Relaxed structures: MgCdZnO3

Hydrostatic pressure was applied to MgCdZnO3. The atoms and the lattice relaxed at each pressure.

MgCdZnO3 (Cm), at 4 GPa, relaxed in PBEsol (VASP):
{"group": "Cm", "cell": {"a": 10.999, "b": 3.288, "c": 4.669, "beta": 114.99}, "sites": [["Cd", "2a", 0.4999, 0.5, 0.9915], ["Mg", "2a", 0.3296, 0, 0.3326], ["O", "2a", 0.1814, 0, 0.9125], ["O", "2a", 0.32, 0.5, 0.548], ["O", "2a", 0.4992, 0, 0.2963], ["Zn", "2a", 0.1699, 0.5, 0.6692]]}

MgCdZnO3 (Cm), at 8 GPa, relaxed in PBEsol (VASP):
{"group": "Cm", "cell": {"a": 10.911, "b": 3.258, "c": 4.618, "beta": 114.88}, "sites": [["Cd", "2a", 0.4998, 0.5, 0.9902], ["Mg", "2a", 0.3296, 0, 0.3327], ["O", "2a", 0.1818, 0, 0.9131], ["O", "2a", 0.3198, 0.5, 0.5473], ["O", "2a", 0.4991, 0, 0.2972], ["Zn", "2a", 0.1699, 0.5, 0.6694]]}

MgCdZnO3 (Cm), at 12 GPa, relaxed in PBEsol (VASP):
{"group": "Cm", "cell": {"a": 10.839, "b": 3.234, "c": 4.564, "beta": 114.71}, "sites": [["Cd", "2a", 0.0002, 0, 0.0111], ["Mg", "2a", 0.1704, 0.5, 0.6671], ["O", "2a", 0.001, 0.5, 0.7018], ["O", "2a", 0.1804, 0, 0.4531], ["O", "2a", 0.3178, 0.5, 0.0863], ["Zn", "2a", 0.3302, 0, 0.3306]]}
